Relaxed structures from a DFT study of Hf on Zn's site in ZnSe (F-43m)

They can include metastable forms and reference structures, such as a clean host or a free molecule. Learned potentials proposed many of the starting structures, and made any amorphous part.

A periodic cell (HfSe27Zn26, charge +2), relaxed in r2SCAN:
54
Lattice="-8.4998 0 8.4998 0 8.4998 8.4998 -8.4998 8.4998 0" pbc="T T T"
Zn -2.9 2.889 0.07
Zn -5.604 5.596 0.057
Zn -2.853 5.658 2.833
Zn -2.916 0.081 2.895
Zn -0.083 2.893 2.883
Zn -8.447 5.597 2.895
Zn -5.614 8.439 2.887
Se -4.261 4.241 4.242
Se -7.096 7.08 4.256
Se -9.918 9.907 4.261
Zn -5.602 0.08 5.583
Zn -2.849 2.84 5.65
Zn -8.437 2.889 5.6
Zn -0.076 5.595 5.585
Zn -5.672 5.658 5.646
Zn -2.896 8.435 5.608
Zn -11.326 5.683 5.676
Zn -8.509 8.498 5.681
Zn -5.692 11.314 5.679
Se -7.097 4.261 7.077
Se -9.92 7.079 7.08
Se -4.279 7.084 7.07
Se -12.739 9.908 7.081
Se -7.097 9.906 7.079
Se -9.923 12.728 7.077
Zn -5.617 2.894 8.416
Zn -2.921 5.594 8.418
Zn -8.508 5.689 8.492
Zn -11.319 8.497 8.49
Zn -5.701 8.498 8.49
Zn -8.51 11.31 8.489
Hf -8.497 16.908 8.507
Se -9.922 4.263 9.905
Se -12.742 7.08 9.906
Se -7.095 7.081 9.906
Se -15.573 9.94 9.923
Se -9.92 9.906 9.902
Se -4.282 9.907 9.902
Se -12.763 12.732 9.926
Se -7.097 12.728 9.903
Se -10.007 15.516 9.977
Zn -5.694 5.681 11.306
Zn -8.511 8.497 11.3
Zn -11.325 11.312 11.307
Zn -5.673 11.341 11.328
Se -9.923 7.078 12.726
Se -7.099 9.907 12.72
Se -15.573 12.731 12.737
Se -9.944 12.734 12.749
Se -12.757 15.559 12.739
Se -12.753 9.927 12.75
Se -15.518 15.518 15.5
Se -9.927 9.922 15.579
Se -12.749 12.732 15.56

A periodic cell (HfSe27Zn26), relaxed in r2SCAN:
54
Lattice="-8.4998 0 8.4998 0 8.4998 8.4998 -8.4998 8.4998 0" pbc="T T T"
Zn -5.633 5.638 0.03
Zn -2.956 2.969 0.074
Zn -2.881 5.691 2.837
Zn -2.996 0.127 2.968
Zn -8.452 5.58 2.96
Se -4.289 4.255 4.246
Se -7.097 7.112 4.23
Se -9.933 9.943 4.255
Zn -5.666 0.07 5.633
Zn -8.479 2.937 5.623
Zn -5.724 5.678 5.644
Zn -2.874 2.851 5.664
Zn -8.519 8.502 5.665
Zn -2.14 7.782 6.368
Se -9.871 12.701 7.01
Se -7.103 4.268 7.089
Se -9.944 7.081 7.066
Se -4.436 7.098 7.065
Se -12.769 9.92 7.085
Se -7.111 9.936 7.054
Zn -2.515 6.04 8.149
Hf -0.306 8.263 8.343
Zn -5.628 2.914 8.516
Zn -8.527 5.692 8.491
Zn -11.339 8.506 8.494
Zn -5.758 8.518 8.49
Zn -8.534 11.307 8.486
Se -15.611 9.855 9.805
Se -12.651 12.822 9.807
Se -9.943 4.278 9.93
Se -12.773 7.091 9.904
Se -7.123 7.091 9.922
Se -9.955 9.931 9.908
Se -4.318 9.934 9.911
Se -7.126 12.753 9.902
Se -10.014 15.558 10.207
Zn -5.631 5.622 11.207
Zn -8.519 2.799 11.258
Zn -8.548 8.522 11.301
Zn -11.509 11.308 11.316
Zn -5.713 11.359 11.338
Zn -14.126 8.59 11.363
Se -15.497 12.636 12.623
Se -9.871 7.017 12.694
Se -7.134 9.928 12.744
Se -9.984 12.719 12.739
Se -12.634 9.791 12.806
Se -12.827 15.57 12.761
Zn -16.963 14.004 13.977
Zn -14.101 11.212 14.057
Zn -11.355 14.175 14.161
Se -12.814 12.745 15.538
Se -15.542 15.477 15.48
Se -9.969 10.155 15.613

A periodic cell (HfSe27Zn26, atomic moments summing to 1.3 μB), relaxed in r2SCAN:
54
Lattice="-8.4998 0 8.4998 0 8.4998 8.4998 -8.4998 8.4998 0" pbc="T T T"
Zn -2.869 2.876 0.017
Zn -5.645 5.636 0.01
Zn -5.661 2.826 2.838
Zn -0.015 2.875 2.869
Zn -8.489 5.635 2.856
Zn -5.636 8.495 2.863
Se -7.081 7.079 4.247
Se -9.919 9.911 4.245
Se -4.249 4.246 4.251
Zn -8.482 2.877 5.629
Zn -2.867 8.495 5.633
Zn -8.508 14.136 5.647
Zn -2.837 2.827 5.662
Zn -11.333 5.676 5.667
Zn -5.661 5.68 5.663
Zn -8.502 8.506 5.661
Zn -5.674 11.339 5.672
Se -7.076 4.259 7.078
Se -9.917 7.082 7.084
Se -4.244 7.08 7.084
Se -12.755 9.911 7.08
Se -7.082 9.909 7.084
Se -9.92 12.734 7.08
Hf -8.5 0.005 8.499
Zn -5.632 2.874 8.486
Zn -8.5 5.674 8.499
Zn -11.339 8.507 8.497
Zn -5.661 8.506 8.502
Zn -8.5 11.338 8.499
Zn -11.352 14.137 8.493
Se -9.921 4.259 9.923
Se -12.752 7.079 9.918
Se -7.082 7.082 9.918
Se -9.915 9.909 9.917
Se -4.241 9.91 9.923
Se -7.077 12.733 9.923
Se -12.746 12.751 9.925
Se -15.499 10.013 10.001
Se -9.979 15.493 9.984
Zn -11.337 5.68 11.339
Zn -5.667 5.676 11.331
Zn -8.498 8.507 11.338
Zn -11.328 11.338 11.325
Zn -11.348 16.987 11.351
Se -12.75 9.936 12.749
Se -9.928 12.75 12.747
Se -9.915 7.08 12.755
Se -7.076 9.91 12.758
Se -15.572 12.751 12.754
Se -12.749 15.577 12.75
Zn -14.148 16.987 14.15
Se -10.003 10.017 15.496
Se -15.516 15.493 15.519
Se -12.752 12.751 15.573

A periodic cell (HfSe27Zn26, charge -2), relaxed in r2SCAN:
54
Lattice="-8.4998 0 8.4998 0 8.4998 8.4998 -8.4998 8.4998 0" pbc="T T T"
Zn -2.167 2.019 0.695
Se -4.292 4.276 4.219
Se -7.108 7.132 4.191
Se -9.948 9.937 4.219
Zn -8.433 3.023 5.469
Zn -2.847 2.877 5.628
Zn -5.712 5.721 5.612
Zn -8.514 8.54 5.639
Zn -2.077 7.664 6.453
Se -7.091 4.29 7.045
Se -9.948 7.099 7.039
Se -4.38 7.031 7.122
Se -12.757 9.943 7.051
Se -7.096 9.933 7.058
Se -9.943 12.767 7.071
Zn -5.67 2.879 8.479
Zn -8.558 5.681 8.47
Zn -2.906 5.664 8.532
Zn -11.351 8.507 8.49
Zn -5.733 8.506 8.502
Zn -8.519 11.339 8.473
Se -9.956 4.298 9.904
Se -12.8 7.11 9.878
Se -7.138 7.068 9.907
Se -15.582 9.927 9.851
Se -9.948 9.936 9.904
Se -7.109 12.781 9.87
Se -10.009 15.597 9.912
Se -4.387 9.86 10.006
Se -12.786 12.723 9.954
Zn -8.526 14.253 11.238
Zn -8.508 2.884 11.268
Zn -11.382 5.699 11.27
Zn -5.73 5.655 11.34
Zn -8.545 8.513 11.317
Zn -14.134 8.624 11.335
Zn -5.727 11.374 11.309
Zn -11.425 11.275 11.413
Zn -11.406 16.957 11.372
Se -9.906 7.013 12.65
Se -9.958 12.865 12.617
Se -7.089 9.921 12.717
Se -12.708 9.814 12.808
Se -15.565 12.691 12.765
Se -12.796 15.529 12.79
Zn -8.481 5.681 14.119
Zn -14.028 11.339 14.146
Zn -5.681 8.497 14.157
Zn -11.415 14.077 14.224
Se -10.167 10.321 15.044
Se -15.571 15.575 15.582
Se -12.68 12.648 15.682
Hf -8.928 8.867 16.603
Zn -14.107 14.12 16.895

A periodic cell (HfSe27Zn26, charge -2, atomic moments summing to 1.1 μB), relaxed in r2SCAN:
54
Lattice="-8.4998 0 8.4998 0 8.4998 8.4998 -8.4998 8.4998 0" pbc="T T T"
Zn -2.833 2.845 0.053
Se -4.276 4.246 4.221
Se -7.098 7.104 4.207
Se -9.931 9.928 4.249
Zn -8.431 2.884 5.645
Zn -5.717 5.677 5.626
Zn -2.846 2.862 5.66
Zn -14.166 8.488 5.681
Zn -8.496 8.51 5.651
Zn -2.045 7.568 6.47
Se -7.071 4.259 7.093
Se -4.387 6.985 7.127
Se -9.927 7.083 7.072
Se -12.752 9.925 7.077
Se -7.086 9.926 7.068
Se -9.926 12.74 7.081
Zn -8.506 5.68 8.494
Zn -11.343 8.508 8.507
Zn -5.694 8.498 8.487
Zn -14.176 11.326 8.538
Zn -8.514 11.334 8.491
Zn -11.355 14.18 8.538
Se -9.907 4.252 9.92
Se -12.789 7.101 9.9
Se -7.092 7.081 9.919
Se -15.626 9.908 9.871
Se -9.932 9.925 9.923
Se -4.273 9.897 9.923
Se -7.1 12.762 9.897
Se -9.941 15.594 9.928
Se -12.75 12.716 9.951
Zn -11.365 5.672 11.276
Zn -8.521 8.498 11.324
Zn -14.161 8.622 11.334
Zn -16.968 11.32 11.319
Zn -5.695 11.325 11.3
Zn -14.179 14.147 11.331
Zn -8.536 14.205 11.299
Zn -11.331 16.986 11.338
Zn -11.416 11.277 11.421
Se -9.881 6.983 12.622
Se -7.073 9.903 12.731
Se -9.909 12.773 12.699
Se -12.703 9.794 12.798
Se -15.559 12.713 12.754
Se -12.757 15.57 12.751
Zn -14.082 11.277 14.083
Zn -11.338 14.126 14.162
Zn -16.97 14.182 14.155
Se -10.323 10.284 15.141
Se -12.788 12.759 15.593
Se -15.574 15.591 15.569
Hf -8.924 8.825 16.577
Zn -14.188 14.197 16.958

A periodic cell (HfSe27Zn26, charge -4), relaxed in r2SCAN:
54
Lattice="-8.4998 0 8.4998 0 8.4998 8.4998 -8.4998 8.4998 0" pbc="T T T"
Zn -2.507 2.445 0.374
Zn -0.694 2.034 1.973
Se -4.282 4.325 4.219
Se -7.105 7.154 4.197
Se -9.996 9.927 4.25
Zn -2.853 2.911 5.643
Zn -5.762 5.723 5.639
Zn -8.516 8.555 5.646
Zn -14.229 8.501 5.734
Zn -2.119 7.752 6.397
Zn -7.771 2.023 6.464
Se -7.094 9.996 7.029
Se -9.864 12.772 7.016
Se -7.067 4.317 7.108
Se -9.94 7.12 7.057
Se -4.455 7.106 7.08
Se -12.744 9.984 7.077
Zn -2.485 6.112 8.266
Zn -8.517 5.726 8.493
Zn -5.783 8.547 8.48
Zn -11.336 8.553 8.5
Zn -8.514 11.359 8.484
Zn -5.556 3.038 8.594
Se -15.421 9.909 9.779
Se -9.931 4.433 9.948
Se -7.094 7.095 9.938
Se -12.808 7.151 9.892
Se -9.94 9.979 9.93
Se -7.133 12.83 9.903
Se -12.573 12.947 9.858
Se -4.381 9.859 9.998
Se -9.888 15.672 10.136
Zn -11.365 5.793 11.293
Zn -8.508 8.55 11.315
Zn -5.719 11.417 11.293
Zn -14.168 14.085 11.342
Zn -14.143 8.684 11.364
Zn -11.399 11.476 11.424
Zn -8.598 14.128 11.446
Zn -11.488 16.946 11.481
Se -15.607 12.602 12.581
Se -9.842 7.048 12.698
Se -7.018 9.917 12.673
Se -12.687 9.92 12.754
Se -9.834 12.681 12.863
Se -12.817 15.496 12.865
Zn -14.058 11.463 14.045
Zn -16.815 14.08 14.01
Zn -11.332 14.031 14.202
Se -10.43 10.267 15.142
Se -15.647 15.557 15.59
Se -12.727 12.692 15.704
Hf -8.982 8.914 16.667
Zn -14.16 14.194 16.91

A periodic cell (HfSe27Zn26, charge -3, atomic moments summing to 0.6 μB), relaxed in r2SCAN:
54
Lattice="-8.4998 0 8.4998 0 8.4998 8.4998 -8.4998 8.4998 0" pbc="T T T"
Zn -2.534 2.566 0.272
Zn -0.754 2.002 1.946
Zn -5.705 2.895 2.821
Zn -8.535 5.756 2.81
Se -4.26 4.311 4.227
Se -7.085 7.158 4.208
Se -9.979 9.906 4.242
Zn -2.796 2.921 5.632
Zn -5.703 5.732 5.629
Zn -8.497 8.562 5.645
Zn -8.362 2.932 5.669
Zn -14.143 8.502 5.741
Zn -2.007 7.59 6.552
Se -7.031 4.318 7.119
Se -4.377 7.036 7.141
Se -9.902 7.113 7.073
Se -12.677 9.974 7.06
Se -7.081 9.964 7.066
Se -9.899 12.807 7.075
Zn -14.127 5.708 8.434
Zn -8.492 5.741 8.528
Zn -11.307 8.537 8.518
Zn -5.721 8.534 8.506
Zn -14.076 11.391 8.516
Zn -8.502 11.371 8.484
Zn -2.857 5.7 8.552
Se -15.42 9.879 9.784
Se -12.753 7.137 9.909
Se -9.901 9.959 9.946
Se -7.098 12.817 9.898
Se -9.882 4.424 9.968
Se -7.061 7.107 9.965
Se -4.352 9.892 9.995
Se -12.713 12.757 9.988
Se -9.992 15.618 9.982
Zn -11.326 5.771 11.314
Zn -8.492 8.534 11.361
Zn -14.103 8.663 11.361
Zn -14.247 14.08 11.422
Zn -11.454 16.944 11.436
Zn -11.383 11.303 11.458
Se -9.846 7.056 12.716
Se -15.63 12.587 12.672
Se -9.875 12.815 12.728
Se -12.689 9.848 12.837
Se -7.029 9.938 12.767
Se -12.801 15.492 12.843
Zn -14.068 11.423 14.084
Zn -16.823 14.131 14.052
Zn -11.345 14.08 14.261
Se -10.256 10.302 15.063
Se -15.595 15.608 15.585
Se -12.7 12.678 15.721
Hf -8.961 8.928 16.684

A periodic cell (HfSe27Zn26, charge -1, atomic moments summing to 0.7 μB), relaxed in r2SCAN:
54
Lattice="-8.4998 0 8.4998 0 8.4998 8.4998 -8.4998 8.4998 0" pbc="T T T"
Zn -2.957 2.948 0.046
Zn -0.029 2.803 2.787
Zn -2.904 5.684 2.828
Zn -2.972 0.068 2.929
Zn -8.468 5.601 2.95
Se -4.304 4.246 4.246
Se -7.092 7.108 4.242
Se -9.959 9.925 4.255
Zn -8.48 2.94 5.615
Zn -2.894 2.837 5.67
Zn -5.725 5.679 5.67
Zn -8.527 8.501 5.66
Zn -2.102 7.869 6.329
Se -9.89 12.694 7.004
Se -7.101 4.255 7.096
Se -9.953 7.073 7.069
Se -4.436 7.079 7.079
Se -12.8 9.909 7.088
Se -7.122 9.931 7.06
Zn -2.36 6.199 8.055
Hf -0.289 8.332 8.372
Zn -8.532 5.676 8.494
Zn -11.357 8.505 8.492
Zn -5.757 8.492 8.475
Zn -8.547 11.321 8.485
Zn -14.158 11.386 8.564
Se -12.672 12.794 9.812
Se -9.964 4.267 9.93
Se -12.798 7.093 9.9
Se -7.124 7.075 9.922
Se -15.625 9.876 9.879
Se -9.963 9.923 9.907
Se -4.313 9.912 9.902
Se -7.123 12.751 9.902
Se -10.023 15.496 10.219
Zn -5.632 5.592 11.213
Zn -8.55 8.508 11.298
Zn -11.53 11.306 11.319
Zn -5.713 11.341 11.324
Zn -14.128 8.597 11.383
Se -15.505 12.627 12.639
Se -9.875 6.999 12.667
Se -7.129 9.915 12.739
Se -9.984 12.713 12.729
Se -12.624 9.781 12.825
Se -12.833 15.558 12.755
Zn -16.955 14.006 13.988
Zn -14.104 11.204 14.062
Zn -11.358 14.163 14.146
Zn -5.689 8.522 14.151
Se -15.571 15.451 15.446
Se -12.822 12.745 15.533
Se -9.98 10.197 15.558
Zn -14.169 14.163 16.986

A periodic cell (HfSe27Zn26, charge +1, atomic moments summing to 0.7 μB), relaxed in r2SCAN:
54
Lattice="-8.4998 0 8.4998 0 8.4998 8.4998 -8.4998 8.4998 0" pbc="T T T"
Zn -2.889 2.872 0.031
Zn -5.62 5.614 0.027
Zn -2.844 5.663 2.832
Zn -2.886 0.032 2.859
Zn -0.059 2.882 2.867
Zn -8.478 5.63 2.854
Zn -5.631 8.465 2.865
Se -4.259 4.243 4.24
Se -7.098 7.08 4.241
Se -9.922 9.907 4.242
Zn -5.636 0.03 5.619
Zn -2.84 2.838 5.647
Zn -8.475 2.876 5.613
Zn -0.049 5.63 5.619
Zn -5.683 5.659 5.644
Zn -2.901 8.465 5.609
Zn -11.333 5.683 5.66
Zn -8.51 8.503 5.665
Zn -5.69 11.329 5.67
Se -7.1 4.254 7.073
Se -9.923 7.082 7.073
Se -4.282 7.077 7.067
Se -12.744 9.914 7.068
Se -7.096 9.911 7.075
Se -9.923 12.739 7.074
Zn -5.642 2.867 8.446
Zn -2.905 5.615 8.448
Zn -8.511 5.682 8.489
Zn -11.333 8.503 8.485
Zn -5.688 8.504 8.492
Zn -8.511 11.325 8.489
Hf -8.506 16.969 8.485
Se -9.926 4.256 9.905
Se -12.743 7.079 9.91
Se -7.096 7.082 9.906
Se -9.924 9.91 9.903
Se -4.277 9.915 9.913
Se -12.776 12.737 9.915
Se -7.096 12.738 9.906
Se -10.019 15.515 9.945
Se -15.54 9.963 9.956
Zn -5.689 5.679 11.314
Zn -8.511 8.502 11.312
Zn -11.337 11.33 11.302
Zn -5.683 11.338 11.335
Se -9.925 7.083 12.737
Se -12.764 9.939 12.735
Se -7.1 9.906 12.739
Se -15.583 12.745 12.742
Se -9.941 12.745 12.733
Se -12.761 15.574 12.739
Se -9.988 9.957 15.529
Se -15.506 15.509 15.528
Se -12.749 12.74 15.557

A periodic cell (HfSe64Zn63, charge +2), relaxed in r2SCAN:
128
Lattice="-11.333 0 11.333 0 11.333 11.333 -11.333 11.333 0" pbc="T T T"
Zn -5.665 5.666 0.019
Zn -2.916 2.916 0.076
Zn -8.414 8.415 0.067
Zn -8.485 5.652 2.85
Zn -2.923 0.074 2.921
Zn -5.688 2.854 2.851
Zn -0.074 2.918 2.916
Zn -2.852 5.688 2.851
Zn -11.27 8.416 2.919
Zn -5.649 8.485 2.85
Zn -8.418 11.267 2.917
Se -4.253 4.252 4.252
Se -7.083 7.082 4.252
Se -9.918 9.915 4.269
Se -12.75 12.748 4.272
Zn -8.483 2.854 5.647
Zn -2.851 8.484 5.648
Zn -5.667 0.019 5.666
Zn -2.852 2.853 5.685
Zn -11.316 5.666 5.668
Zn -5.668 5.67 5.666
Zn -0.019 5.666 5.665
Zn -14.164 8.505 5.686
Zn -8.485 8.485 5.684
Zn -11.333 11.334 5.707
Zn -5.666 11.314 5.668
Zn -8.505 14.163 5.685
Se -7.082 4.252 7.081
Se -9.918 7.086 7.086
Se -4.252 7.082 7.082
Se -12.752 9.915 7.091
Se -7.089 9.916 7.088
Se -15.582 12.75 7.085
Se -9.917 12.751 7.091
Se -12.751 15.579 7.086
Zn -8.412 0.074 8.411
Zn -11.26 2.916 8.418
Zn -0.068 8.415 8.412
Zn -2.914 11.265 8.42
Zn -5.649 2.853 8.481
Zn -14.162 5.684 8.505
Zn -8.484 5.688 8.481
Zn -2.852 5.651 8.482
Zn -16.98 8.505 8.504
Zn -11.329 8.508 8.505
Zn -5.687 8.484 8.482
Zn -14.163 11.342 8.504
Zn -8.507 11.33 8.505
Zn -11.341 14.164 8.505
Zn -5.684 14.163 8.505
Zn -8.504 16.981 8.504
Se -9.918 4.271 9.917
Se -12.752 7.091 9.915
Se -7.088 7.085 9.917
Se -15.576 9.915 9.915
Se -9.918 9.917 9.917
Se -4.272 9.915 9.917
Se -18.395 12.748 9.917
Se -12.75 12.748 9.917
Se -7.092 12.751 9.915
Se -15.581 15.579 9.916
Se -9.917 15.576 9.915
Se -12.751 18.395 9.916
Zn -8.419 2.918 11.259
Zn -11.334 5.71 11.333
Zn -5.67 5.666 11.314
Zn -2.923 8.414 11.264
Zn -14.162 8.508 11.338
Zn -8.506 8.507 11.327
Zn -16.96 11.334 11.334
Zn -11.334 11.335 11.333
Zn -5.709 11.334 11.332
Zn -14.162 14.164 11.326
Zn -8.508 14.164 11.339
Zn -11.335 16.963 11.333
Hf -11.329 22.633 11.339
Se -12.749 4.272 12.75
Se -15.58 7.086 12.75
Se -12.75 9.916 12.749
Se -9.918 12.748 12.749
Se -4.274 12.748 12.749
Se -9.918 18.396 12.75
Se -9.915 7.09 12.752
Se -18.396 9.916 12.75
Se -7.092 9.915 12.752
Se -21.218 12.782 12.781
Se -15.576 12.751 12.751
Se -18.408 15.589 12.76
Se -12.752 15.575 12.75
Se -7.088 15.579 12.75
Se -15.596 18.402 12.762
Se -12.799 21.206 12.794
Zn -8.505 5.685 14.161
Zn -11.339 8.508 14.161
Zn -5.688 8.505 14.162
Zn -14.162 11.33 14.16
Zn -8.506 11.342 14.162
Zn -16.983 14.163 14.162
Zn -11.328 14.164 14.16
Zn -14.164 16.981 14.163
Se -12.749 7.085 15.58
Se -15.579 9.915 15.579
Se -9.916 9.915 15.576
Se -7.086 12.749 15.581
Se -18.406 12.759 15.594
Se -12.751 12.751 15.575
Se -21.239 15.589 15.593
Se -15.585 15.58 15.585
Se -9.917 15.579 15.579
Se -18.417 18.412 15.583
Se -12.763 18.402 15.595
Se -15.595 21.235 15.594
Zn -8.504 8.505 16.979
Zn -11.335 11.334 16.959
Zn -14.163 14.162 16.983
Zn -17 17.001 17
Se -12.75 9.915 18.396
Se -9.918 12.748 18.394
Se -15.592 12.758 18.408
Se -18.415 15.581 18.416
Se -12.761 15.588 18.408
Se -21.237 18.402 18.405
Se -15.583 18.412 18.418
Se -18.405 21.235 18.405
Se -12.777 12.777 21.225
Se -15.591 15.588 21.241
Se -18.404 18.402 21.238
Se -21.203 21.206 21.203

A periodic cell (HfSe64Zn63, atomic moments summing to 1.3 μB), relaxed in r2SCAN:
128
Lattice="-11.333 0 11.333 0 11.333 11.333 -11.333 11.333 0" pbc="T T T"
Zn -2.875 2.875 0.004
Zn -5.667 5.667 0.007
Zn -5.665 2.831 2.837
Zn -8.496 5.659 2.837
Zn -2.836 5.671 2.836
Zn -5.666 8.5 2.836
Zn -0.002 2.875 2.875
Zn -8.462 11.33 2.872
Se -4.25 4.248 4.251
Se -7.082 7.08 4.251
Se -9.915 9.912 4.253
Se -12.751 12.749 4.252
Zn -5.666 0.001 5.667
Zn -8.496 2.831 5.667
Zn -2.836 2.832 5.667
Zn -11.326 5.666 5.666
Zn -5.666 5.666 5.667
Zn -0.006 5.667 5.668
Zn -14.167 8.498 5.672
Zn -8.498 8.5 5.668
Zn -2.835 8.5 5.666
Zn -11.334 11.334 5.666
Zn -5.667 11.33 5.667
Zn -8.501 14.168 5.673
Se -7.082 4.248 7.083
Se -9.915 7.082 7.083
Se -4.25 7.08 7.084
Se -12.749 9.915 7.083
Se -7.082 9.915 7.083
Se -15.584 12.747 7.082
Se -9.917 12.746 7.083
Se -12.751 15.578 7.082
Zn -5.666 2.832 8.498
Zn -11.328 2.875 8.458
Zn -14.167 5.674 8.499
Zn -8.497 5.671 8.497
Zn -2.836 5.66 8.497
Zn -16.994 8.498 8.499
Zn -11.333 8.501 8.499
Zn -5.667 8.5 8.498
Zn -19.797 11.328 8.466
Zn -14.168 11.334 8.498
Zn -8.499 11.334 8.499
Zn -2.872 11.329 8.461
Zn -11.334 14.166 8.499
Zn -5.673 14.168 8.501
Zn -8.499 16.993 8.499
Zn -11.335 19.789 8.464
Se -9.913 4.254 9.915
Se -12.749 7.083 9.918
Se -7.082 7.082 9.915
Se -15.583 9.915 9.917
Se -9.915 9.915 9.917
Se -4.251 9.912 9.917
Se -18.414 12.749 9.915
Se -12.75 12.746 9.916
Se -7.082 12.746 9.918
Se -15.585 15.578 9.915
Se -9.915 15.577 9.917
Se -12.751 18.404 9.915
Hf -11.333 0.004 11.333
Zn -8.458 2.875 11.331
Zn -11.333 5.669 11.334
Zn -5.665 5.667 11.327
Zn -14.168 8.501 11.334
Zn -8.498 8.501 11.333
Zn -17 11.334 11.333
Zn -11.333 11.334 11.333
Zn -5.665 11.334 11.334
Zn -14.168 14.165 11.332
Zn -8.498 14.165 11.335
Zn -11.333 16.993 11.334
Zn -14.201 19.789 11.332
Zn -8.463 19.789 11.336
Se -15.583 12.746 12.75
Se -12.752 4.254 12.753
Se -15.583 7.082 12.752
Se -9.916 7.083 12.75
Se -18.414 9.912 12.751
Se -12.75 9.915 12.751
Se -7.082 9.915 12.75
Se -9.915 12.746 12.751
Se -4.25 12.748 12.753
Se -21.169 12.834 12.831
Se -18.396 15.602 12.759
Se -12.749 15.577 12.751
Se -7.08 15.577 12.753
Se -15.601 18.394 12.759
Se -9.914 18.404 12.753
Se -12.821 21.169 12.823
Zn -8.499 5.674 14.168
Zn -11.333 8.501 14.168
Zn -5.671 8.498 14.168
Zn -14.167 11.334 14.167
Zn -8.498 11.333 14.168
Zn -16.994 14.168 14.166
Zn -11.332 14.165 14.168
Zn -14.167 16.993 14.167
Zn -11.33 19.789 14.204
Zn -14.2 22.661 14.203
Se -12.751 7.083 15.584
Se -15.583 9.915 15.584
Se -9.916 9.915 15.584
Se -12.748 12.746 15.584
Se -7.081 12.747 15.585
Se -18.399 12.761 15.6
Se -21.24 15.602 15.603
Se -15.584 15.581 15.585
Se -9.914 15.577 15.586
Se -18.415 18.414 15.585
Se -12.759 18.394 15.602
Se -15.601 21.239 15.602
Zn -8.499 8.498 16.995
Zn -11.332 11.334 17.001
Zn -14.165 14.168 16.994
Zn -16.999 17 17
Se -12.75 9.912 18.415
Se -9.913 12.748 18.416
Se -15.6 12.761 18.4
Se -18.415 15.581 18.416
Se -12.759 15.601 18.397
Se -21.24 18.394 18.398
Se -15.583 18.413 18.416
Se -18.397 21.239 18.399
Se -12.832 12.835 21.167
Se -15.602 15.602 21.241
Se -18.397 18.394 21.241
Se -21.177 21.169 21.178

A periodic cell (HfSe64Zn63, charge +1, atomic moments summing to 0.7 μB), relaxed in r2SCAN:
128
Lattice="-11.333 0 11.333 0 11.333 11.333 -11.333 11.333 0" pbc="T T T"
Zn -2.904 2.898 0.037
Zn -5.664 5.664 0.015
Zn -8.425 8.427 0.037
Zn -5.684 2.843 2.848
Zn -8.493 5.654 2.847
Zn -2.842 5.679 2.847
Zn -5.651 8.49 2.848
Zn -2.89 0.028 2.879
Zn -0.036 2.881 2.877
Zn -11.304 8.45 2.876
Zn -8.45 11.303 2.876
Se -9.923 9.919 4.248
Se -12.748 12.74 4.249
Se -4.252 4.248 4.251
Se -7.084 7.081 4.251
Zn -5.668 0.008 5.666
Zn -8.497 2.838 5.664
Zn -2.84 2.839 5.669
Zn -11.329 5.665 5.666
Zn -5.668 5.666 5.667
Zn -0.008 5.666 5.666
Zn -14.165 8.504 5.673
Zn -8.498 8.493 5.669
Zn -2.839 8.494 5.664
Zn -11.335 11.333 5.686
Zn -5.669 11.323 5.666
Zn -8.503 14.163 5.674
Se -7.085 4.248 7.082
Se -9.922 7.084 7.079
Se -4.253 7.081 7.082
Se -12.751 9.914 7.086
Se -7.092 9.915 7.08
Se -15.579 12.746 7.079
Se -9.918 12.748 7.085
Se -12.75 15.577 7.08
Zn -8.446 0.028 8.453
Zn -5.653 2.843 8.485
Zn -11.302 2.881 8.457
Zn -14.167 5.678 8.504
Zn -8.496 5.678 8.486
Zn -2.844 5.654 8.486
Zn -16.985 8.5 8.502
Zn -11.332 8.503 8.502
Zn -5.687 8.489 8.485
Zn -0.034 8.45 8.457
Zn -14.165 11.337 8.502
Zn -8.505 11.331 8.502
Zn -2.889 11.303 8.456
Zn -11.337 14.165 8.502
Zn -5.683 14.166 8.503
Zn -8.5 16.988 8.504
Se -9.916 4.261 9.914
Se -12.751 7.085 9.916
Se -7.09 7.081 9.914
Se -15.578 9.914 9.916
Se -9.918 9.915 9.917
Se -4.273 9.91 9.911
Se -12.75 12.747 9.917
Se -7.091 12.749 9.917
Se -18.399 12.75 9.911
Se -15.583 15.579 9.914
Se -9.918 15.578 9.917
Se -12.755 18.4 9.914
Zn -8.434 2.898 11.296
Zn -11.335 5.687 11.333
Zn -5.672 5.664 11.318
Zn -2.912 8.428 11.296
Zn -14.165 8.503 11.336
Zn -8.505 8.502 11.329
Zn -16.98 11.334 11.332
Zn -11.335 11.334 11.333
Zn -5.691 11.334 11.333
Zn -14.165 14.165 11.328
Zn -8.504 14.165 11.337
Zn -11.335 16.98 11.333
Hf -11.334 22.652 11.332
Se -9.918 7.085 12.75
Se -12.75 9.915 12.75
Se -7.091 9.914 12.75
Se -15.579 12.749 12.749
Se -9.919 12.747 12.75
Se -12.751 15.577 12.749
Se -12.754 4.261 12.752
Se -15.58 7.082 12.752
Se -18.398 9.91 12.755
Se -4.271 12.75 12.755
Se -21.176 12.816 12.775
Se -18.399 15.598 12.759
Se -7.087 15.58 12.752
Se -15.61 18.392 12.759
Se -9.915 18.4 12.752
Se -12.837 21.174 12.778
Zn -8.502 5.678 14.162
Zn -11.337 8.503 14.164
Zn -5.685 8.499 14.164
Zn -14.165 11.331 14.163
Zn -8.504 11.337 14.164
Zn -16.988 14.167 14.162
Zn -11.332 14.164 14.163
Zn -14.169 16.988 14.16
Se -12.748 7.085 15.587
Se -15.578 9.916 15.586
Se -9.918 9.915 15.58
Se -12.751 12.748 15.58
Se -7.09 12.746 15.588
Se -18.407 12.755 15.588
Se -21.243 15.586 15.586
Se -15.583 15.58 15.586
Se -9.92 15.576 15.586
Se -18.421 18.414 15.587
Se -12.759 18.405 15.585
Se -15.598 21.238 15.59
Zn -8.504 8.504 16.992
Zn -11.335 11.333 16.98
Zn -14.167 14.162 16.991
Zn -17.001 17 16.999
Se -12.747 9.919 18.418
Se -9.922 12.74 18.418
Se -15.596 12.755 18.411
Se -18.419 15.581 18.413
Se -12.759 15.585 18.413
Se -21.243 18.406 18.413
Se -15.58 18.414 18.412
Se -18.404 21.239 18.409
Se -12.827 12.815 21.225
Se -15.603 15.598 21.24
Se -18.392 18.392 21.24
Se -21.165 21.173 21.222
